Relaxed structures: Cd5ZnSe4Te2

In Cd5ZnSe4Te2, a fraction x of the Se atoms was replaced by S. Every composition used one cell of 12 atoms with 4 of these sites, and the atoms and the lattice relaxed.

Cd5ZnSe4Te2 (Cm), relaxed in CAM-B3LYP (our DFT code):
{"group": "Cm", "cell": {"a": 16.265, "b": 4.39, "c": 10.481, "beta": 105.41}, "sites": [["Cd", "2a", 0.0616, 0, 0.6027], ["Cd", "2a", 0.1087, 0, 0.215], ["Cd", "2a", 0.2219, 0.5, 0.9428], ["Cd", "2a", 0.3913, 0, 0.2793], ["Cd", "2a", 0.4426, 0, 0.8987], ["Se", "2a", 0.0971, 0.5, 0.0667], ["Se", "2a", 0.1578, 0.5, 0.678], ["Se", "2a", 0.317, 0, 0.0183], ["Se", "2a", 0.487, 0.5, 0.3424], ["Te", "2a", 0.2629, 0, 0.4153], ["Te", "2a", 0.4275, 0.5, 0.7294], ["Zn", "2a", 0.273, 0.5, 0.5631]]}

Cd5ZnSe4Te2 (Cm), relaxed in rev-vdW-DF2 (CP2K):
{"group": "Cm", "cell": {"a": 16.388, "b": 4.428, "c": 10.568, "beta": 105.55}, "sites": [["Cd", "2a", 0.0642, 0, 0.6022], ["Cd", "2a", 0.1071, 0, 0.2141], ["Cd", "2a", 0.2201, 0.5, 0.9415], ["Cd", "2a", 0.3904, 0, 0.2803], ["Cd", "2a", 0.4401, 0, 0.9], ["Se", "2a", 0.096, 0.5, 0.0664], ["Se", "2a", 0.1604, 0.5, 0.6766], ["Se", "2a", 0.3151, 0, 0.0192], ["Se", "2a", 0.4862, 0.5, 0.3426], ["Te", "2a", 0.2621, 0, 0.4161], ["Te", "2a", 0.4298, 0.5, 0.7298], ["Zn", "2a", 0.2768, 0.5, 0.5629]]}

Cd5ZnSe3STe2 (Cm), relaxed in PBEsol (our DFT code):
{"group": "Cm", "cell": {"a": 15.945, "b": 4.312, "c": 10.292, "beta": 105.34}, "sites": [["Cd", "2a", 0.0605, 0, 0.5926], ["Cd", "2a", 0.1057, 0, 0.2195], ["Cd", "2a", 0.2209, 0.5, 0.9437], ["Cd", "2a", 0.3976, 0, 0.2837], ["Cd", "2a", 0.4416, 0, 0.8981], ["S", "2a", 0.4865, 0.5, 0.3415], ["Se", "2a", 0.0958, 0.5, 0.0697], ["Se", "2a", 0.1567, 0.5, 0.6766], ["Se", "2a", 0.3173, 0, 0.0219], ["Te", "2a", 0.2642, 0, 0.415], ["Te", "2a", 0.4284, 0.5, 0.7264], ["Zn", "2a", 0.273, 0.5, 0.5632]]}

Cd5ZnSe3STe2 (Cm), relaxed in r2SCAN (our DFT code):
{"group": "Cm", "cell": {"a": 16.082, "b": 4.351, "c": 10.386, "beta": 105.3}, "sites": [["Cd", "2a", 0.0609, 0, 0.5927], ["Cd", "2a", 0.1058, 0, 0.2192], ["Cd", "2a", 0.2207, 0.5, 0.9436], ["Cd", "2a", 0.3975, 0, 0.2835], ["Cd", "2a", 0.4414, 0, 0.8982], ["S", "2a", 0.4865, 0.5, 0.3416], ["Se", "2a", 0.0955, 0.5, 0.0695], ["Se", "2a", 0.1572, 0.5, 0.6764], ["Se", "2a", 0.3171, 0, 0.022], ["Te", "2a", 0.264, 0, 0.4151], ["Te", "2a", 0.4284, 0.5, 0.7266], ["Zn", "2a", 0.2733, 0.5, 0.5632]]}

Cd5ZnSe3STe2 (Cm), relaxed in CAM-B3LYP (our DFT code):
{"group": "Cm", "cell": {"a": 16.148, "b": 4.359, "c": 10.415, "beta": 105.36}, "sites": [["Cd", "2a", 0.0601, 0, 0.5946], ["Cd", "2a", 0.1056, 0, 0.2198], ["Cd", "2a", 0.221, 0.5, 0.9442], ["Cd", "2a", 0.397, 0, 0.2826], ["Cd", "2a", 0.4422, 0, 0.8977], ["S", "2a", 0.4868, 0.5, 0.3424], ["Se", "2a", 0.0958, 0.5, 0.0697], ["Se", "2a", 0.1568, 0.5, 0.6765], ["Se", "2a", 0.3177, 0, 0.0208], ["Te", "2a", 0.264, 0, 0.4135], ["Te", "2a", 0.4281, 0.5, 0.7274], ["Zn", "2a", 0.2731, 0.5, 0.5625]]}

Cd5ZnSe3STe2 (Cm), relaxed in rev-vdW-DF2 (CP2K):
{"group": "Cm", "cell": {"a": 16.262, "b": 4.397, "c": 10.502, "beta": 105.51}, "sites": [["Cd", "2a", 0.0614, 0, 0.5928], ["Cd", "2a", 0.1052, 0, 0.2195], ["Cd", "2a", 0.2194, 0.5, 0.9429], ["Cd", "2a", 0.3971, 0, 0.2835], ["Cd", "2a", 0.4404, 0, 0.899], ["S", "2a", 0.4863, 0.5, 0.3417], ["Se", "2a", 0.0952, 0.5, 0.0699], ["Se", "2a", 0.1581, 0.5, 0.6753], ["Se", "2a", 0.3162, 0, 0.0219], ["Te", "2a", 0.2642, 0, 0.4149], ["Te", "2a", 0.4297, 0.5, 0.7277], ["Zn", "2a", 0.275, 0.5, 0.5627]]}

Cd5ZnSe2S2Te2 (Cm), relaxed in PBEsol (our DFT code):
{"group": "Cm", "cell": {"a": 15.813, "b": 4.288, "c": 10.196, "beta": 105.3}, "sites": [["Cd", "2a", 0.0679, 0, 0.6036], ["Cd", "2a", 0.1098, 0, 0.2017], ["Cd", "2a", 0.217, 0.5, 0.9375], ["Cd", "2a", 0.3912, 0, 0.2836], ["Cd", "2a", 0.4456, 0, 0.9046], ["S", "2a", 0.0977, 0.5, 0.0642], ["S", "2a", 0.157, 0.5, 0.6795], ["Se", "2a", 0.3144, 0, 0.0187], ["Se", "2a", 0.49, 0.5, 0.3403], ["Te", "2a", 0.2598, 0, 0.4188], ["Te", "2a", 0.4291, 0.5, 0.7288], ["Zn", "2a", 0.2688, 0.5, 0.5705]]}

Cd5ZnSe2S2Te2 (Cm), relaxed in r2SCAN (our DFT code):
{"group": "Cm", "cell": {"a": 15.953, "b": 4.329, "c": 10.286, "beta": 105.25}, "sites": [["Cd", "2a", 0.0681, 0, 0.6032], ["Cd", "2a", 0.1098, 0, 0.2023], ["Cd", "2a", 0.2167, 0.5, 0.9374], ["Cd", "2a", 0.3911, 0, 0.283], ["Cd", "2a", 0.4454, 0, 0.9048], ["S", "2a", 0.0975, 0.5, 0.0645], ["S", "2a", 0.1575, 0.5, 0.6791], ["Se", "2a", 0.3139, 0, 0.0184], ["Se", "2a", 0.4896, 0.5, 0.3402], ["Te", "2a", 0.2599, 0, 0.419], ["Te", "2a", 0.4293, 0.5, 0.7293], ["Zn", "2a", 0.2693, 0.5, 0.5706]]}

Cd5ZnSe2S2Te2 (Cm), relaxed in CAM-B3LYP (our DFT code):
{"group": "Cm", "cell": {"a": 16.025, "b": 4.334, "c": 10.322, "beta": 105.3}, "sites": [["Cd", "2a", 0.067, 0, 0.6049], ["Cd", "2a", 0.1091, 0, 0.2041], ["Cd", "2a", 0.2172, 0.5, 0.9386], ["Cd", "2a", 0.3912, 0, 0.2817], ["Cd", "2a", 0.446, 0, 0.9037], ["S", "2a", 0.0974, 0.5, 0.0648], ["S", "2a", 0.1575, 0.5, 0.6794], ["Se", "2a", 0.3148, 0, 0.0174], ["Se", "2a", 0.4895, 0.5, 0.3416], ["Te", "2a", 0.2603, 0, 0.4167], ["Te", "2a", 0.4291, 0.5, 0.7299], ["Zn", "2a", 0.2692, 0.5, 0.5689]]}

Cd5ZnSe2S2Te2 (Cm), relaxed in rev-vdW-DF2 (CP2K):
{"group": "Cm", "cell": {"a": 16.136, "b": 4.369, "c": 10.395, "beta": 105.37}, "sites": [["Cd", "2a", 0.068, 0, 0.6038], ["Cd", "2a", 0.1097, 0, 0.2018], ["Cd", "2a", 0.2166, 0.5, 0.9376], ["Cd", "2a", 0.3912, 0, 0.2839], ["Cd", "2a", 0.445, 0, 0.9049], ["S", "2a", 0.0975, 0.5, 0.064], ["S", "2a", 0.1579, 0.5, 0.6788], ["Se", "2a", 0.3141, 0, 0.0189], ["Se", "2a", 0.4901, 0.5, 0.3404], ["Te", "2a", 0.2598, 0, 0.4187], ["Te", "2a", 0.4293, 0.5, 0.7289], ["Zn", "2a", 0.2691, 0.5, 0.5701]]}

Cd5ZnSeS3Te2 (Cm), relaxed in PBEsol (our DFT code):
{"group": "Cm", "cell": {"a": 15.695, "b": 4.256, "c": 10.129, "beta": 105.22}, "sites": [["Cd", "2a", 0.0666, 0, 0.5949], ["Cd", "2a", 0.1065, 0, 0.2072], ["Cd", "2a", 0.2154, 0.5, 0.9387], ["Cd", "2a", 0.3979, 0, 0.2867], ["Cd", "2a", 0.4447, 0, 0.9035], ["S", "2a", 0.0959, 0.5, 0.0675], ["S", "2a", 0.1561, 0.5, 0.6779], ["S", "2a", 0.4896, 0.5, 0.3406], ["Se", "2a", 0.3147, 0, 0.0216], ["Te", "2a", 0.2616, 0, 0.4167], ["Te", "2a", 0.43, 0.5, 0.7266], ["Zn", "2a", 0.2692, 0.5, 0.5699]]}

Cd5ZnSeS3Te2 (Cm), relaxed in r2SCAN (our DFT code):
{"group": "Cm", "cell": {"a": 15.829, "b": 4.298, "c": 10.223, "beta": 105.17}, "sites": [["Cd", "2a", 0.0669, 0, 0.5949], ["Cd", "2a", 0.1065, 0, 0.2074], ["Cd", "2a", 0.2153, 0.5, 0.9386], ["Cd", "2a", 0.3977, 0, 0.2862], ["Cd", "2a", 0.4445, 0, 0.9035], ["S", "2a", 0.0957, 0.5, 0.0677], ["S", "2a", 0.1567, 0.5, 0.6776], ["S", "2a", 0.4894, 0.5, 0.3406], ["Se", "2a", 0.3144, 0, 0.0214], ["Te", "2a", 0.2615, 0, 0.4169], ["Te", "2a", 0.4301, 0.5, 0.7271], ["Zn", "2a", 0.2696, 0.5, 0.5698]]}

Cd5ZnSeS3Te2 (Cm), relaxed in CAM-B3LYP (our DFT code):
{"group": "Cm", "cell": {"a": 15.908, "b": 4.304, "c": 10.258, "beta": 105.25}, "sites": [["Cd", "2a", 0.0656, 0, 0.5968], ["Cd", "2a", 0.1062, 0, 0.209], ["Cd", "2a", 0.2159, 0.5, 0.9397], ["Cd", "2a", 0.3972, 0, 0.2849], ["Cd", "2a", 0.4453, 0, 0.9028], ["S", "2a", 0.0959, 0.5, 0.0678], ["S", "2a", 0.1565, 0.5, 0.6776], ["S", "2a", 0.4894, 0.5, 0.3417], ["Se", "2a", 0.3153, 0, 0.0201], ["Te", "2a", 0.2618, 0, 0.415], ["Te", "2a", 0.4297, 0.5, 0.728], ["Zn", "2a", 0.2695, 0.5, 0.5684]]}

Cd5ZnSeS3Te2 (Cm), relaxed in rev-vdW-DF2 (CP2K):
{"group": "Cm", "cell": {"a": 16.014, "b": 4.337, "c": 10.328, "beta": 105.29}, "sites": [["Cd", "2a", 0.0667, 0, 0.5948], ["Cd", "2a", 0.1062, 0, 0.2071], ["Cd", "2a", 0.2154, 0.5, 0.9389], ["Cd", "2a", 0.3976, 0, 0.2872], ["Cd", "2a", 0.4446, 0, 0.9036], ["S", "2a", 0.096, 0.5, 0.0674], ["S", "2a", 0.1568, 0.5, 0.6774], ["S", "2a", 0.4896, 0.5, 0.3405], ["Se", "2a", 0.3149, 0, 0.0217], ["Te", "2a", 0.2613, 0, 0.4168], ["Te", "2a", 0.4301, 0.5, 0.7266], ["Zn", "2a", 0.2692, 0.5, 0.5698]]}

Cd5ZnS4Te2 (Cm), relaxed in PBEsol (our DFT code):
{"group": "Cm", "cell": {"a": 15.587, "b": 4.229, "c": 10.058, "beta": 105.31}, "sites": [["Cd", "2a", 0.0657, 0, 0.5954], ["Cd", "2a", 0.1065, 0, 0.2069], ["Cd", "2a", 0.2215, 0.5, 0.9434], ["Cd", "2a", 0.3953, 0, 0.2769], ["Cd", "2a", 0.4418, 0, 0.9087], ["S", "2a", 0.0973, 0.5, 0.0661], ["S", "2a", 0.1568, 0.5, 0.6805], ["S", "2a", 0.3143, 0, 0.0201], ["S", "2a", 0.4881, 0.5, 0.3383], ["Te", "2a", 0.2625, 0, 0.4157], ["Te", "2a", 0.4295, 0.5, 0.7302], ["Zn", "2a", 0.269, 0.5, 0.5696]]}

Cd5ZnS4Te2 (Cm), relaxed in r2SCAN (our DFT code):
{"group": "Cm", "cell": {"a": 15.723, "b": 4.271, "c": 10.149, "beta": 105.24}, "sites": [["Cd", "2a", 0.066, 0, 0.5953], ["Cd", "2a", 0.1066, 0, 0.207], ["Cd", "2a", 0.2213, 0.5, 0.9431], ["Cd", "2a", 0.3951, 0, 0.2768], ["Cd", "2a", 0.4416, 0, 0.9087], ["S", "2a", 0.0971, 0.5, 0.0662], ["S", "2a", 0.1573, 0.5, 0.6801], ["S", "2a", 0.314, 0, 0.0201], ["S", "2a", 0.4878, 0.5, 0.3382], ["Te", "2a", 0.2623, 0, 0.4159], ["Te", "2a", 0.4296, 0.5, 0.7306], ["Zn", "2a", 0.2696, 0.5, 0.5697]]}

Cd5ZnS4Te2 (Cm), relaxed in CAM-B3LYP (our DFT code):
{"group": "Cm", "cell": {"a": 15.799, "b": 4.277, "c": 10.187, "beta": 105.3}, "sites": [["Cd", "2a", 0.0649, 0, 0.5976], ["Cd", "2a", 0.1063, 0, 0.2084], ["Cd", "2a", 0.2214, 0.5, 0.9438], ["Cd", "2a", 0.395, 0, 0.2764], ["Cd", "2a", 0.4424, 0, 0.9075], ["S", "2a", 0.0971, 0.5, 0.0665], ["S", "2a", 0.1572, 0.5, 0.6799], ["S", "2a", 0.315, 0, 0.0193], ["S", "2a", 0.488, 0.5, 0.3394], ["Te", "2a", 0.2624, 0, 0.4139], ["Te", "2a", 0.4291, 0.5, 0.7311], ["Zn", "2a", 0.2695, 0.5, 0.5681]]}

Cd5ZnS4Te2 (Cm), relaxed in rev-vdW-DF2 (CP2K):
{"group": "Cm", "cell": {"a": 15.9, "b": 4.31, "c": 10.253, "beta": 105.37}, "sites": [["Cd", "2a", 0.0661, 0, 0.5956], ["Cd", "2a", 0.1061, 0, 0.2067], ["Cd", "2a", 0.2213, 0.5, 0.9439], ["Cd", "2a", 0.395, 0, 0.2776], ["Cd", "2a", 0.4415, 0, 0.9084], ["S", "2a", 0.097, 0.5, 0.0658], ["S", "2a", 0.1578, 0.5, 0.6802], ["S", "2a", 0.3143, 0, 0.0203], ["S", "2a", 0.488, 0.5, 0.3384], ["Te", "2a", 0.2621, 0, 0.4156], ["Te", "2a", 0.4297, 0.5, 0.7299], ["Zn", "2a", 0.2693, 0.5, 0.5695]]}
